Tetragonal Ru3PtCu2Al6 from first principles

This crystal was built from Ru2CoAl3 (P4/mmm) by replacing Co by Cu, then replacing 25% of the Ru by Pt in an ordered pattern.

Our DFT code relaxed the cell in r2SCAN, with our DFT code's soft PAW datasets, plane waves to 500 eV, Gaussian smearing of 0.1 eV. A copy was also relaxed with the hybrid HISS (our DFT code) and PBEsol (our DFT code).

Computing times, on virtual CPUs of a shared AMD EPYC server
Method | k-points | One run
r2SCAN (our DFT code) | 7×7×7 | 94 s on 1 CPU
PBEsol (our DFT code) | 7×7×7 | 53 s on 1 CPU
LAK (VASP) | 7×7×7 | not given
TM (VASP) | 7×7×7 | not given
HISS (our DFT code) | 7×7×7 | 96 s on 8 CPUs
One run is the wall time to compute the 12-atom cell from scratch, at fixed geometry with those k-points, plus any analysis of its bands, orbitals and charges, which differs between methods.

HISS tends to make a metal's bands too wide and its moments too large, so a GGA is often nearer to measurement. HISS is a doubly range-separated hybrid on PBE, with exact exchange only at middle range. The density of states is a broadened average over interpolated bands, and can be 20% or more from the value at the Fermi level itself.

{"space_group": "I4mm (No. 107)", "abc_angstrom": [4.275, 4.275, 17.42], "angles": [90, 90, 90], "sites": [["Al", "4b", 0, 0.5, 0.255], ["Al", "4b", 0, 0.5, 0.0815], ["Al", "4b", 0, 0.5, 0.4145], ["Cu", "2a", 0, 0, 0.9976], ["Cu", "2a", 0, 0, 0.5], ["Pt", "2a", 0, 0, 0.1651], ["Ru", "2a", 0, 0, 0.6621], ["Ru", "2a", 0, 0, 0.3378], ["Ru", "2a", 0, 0, 0.8356]]}

At 0 K, r2SCAN finds no imaginary vibration at the zone centre.

Formation energy (eV/atom): r2SCAN gives −0.695, PBEsol gives −0.628
Volume per atom (Å³): r2SCAN gives 13.26, HISS gives 13.12, PBEsol gives 13.19
Bulk modulus (GPa): PBEsol gives 184
Density of states within 0.4 eV of E_F (states/eV per atom): r2SCAN gives 0.28, HISS gives 0.19, PBEsol gives 0.32

It has no band gap in r2SCAN, and the states at the Fermi level are mainly Ru d and Al p. It has none in HISS either.